Relaxed structures: Bi2Te2Se

Biaxial strain was applied to Bi2Te2Se in the (0001) plane. Positive strain is tensile. Indices refer to the conventional cell of the ordered crystal (R-3m). The atoms and the rest of the lattice relaxed, so that the only stress is the imposed one.

Bi2Te2Se (R-3m), -1.5% biaxial strain in the (0001) plane, relaxed in PBE+D3(BJ) (VASP):
{"group": "R-3m", "cell": {"a": 4.234, "c": 30.242}, "sites": [["Bi", "6c", 0, 0, 0.3949], ["Se", "3a", 0, 0, 0], ["Te", "6c", 0, 0, 0.2121]]}

Bi2Te2Se (R-3m), -4.5% biaxial strain in the (0001) plane, relaxed in PBE+D3(BJ) (VASP):
{"group": "R-3m", "cell": {"a": 4.105, "c": 31.226}, "sites": [["Bi", "6c", 0, 0, 0.3948], ["Se", "3a", 0, 0, 0], ["Te", "6c", 0, 0, 0.2122]]}

Bi2Te2Se (R-3m), -4.5% biaxial strain in the (0001) plane, other dimensions held, relaxed in PBE+D3(BJ) (VASP):
{"group": "R-3m", "cell": {"a": 4.105, "c": 29.743}, "sites": [["Bi", "6c", 0, 0, 0.3959], ["Se", "3a", 0, 0, 0], ["Te", "6c", 0, 0, 0.2089]]}
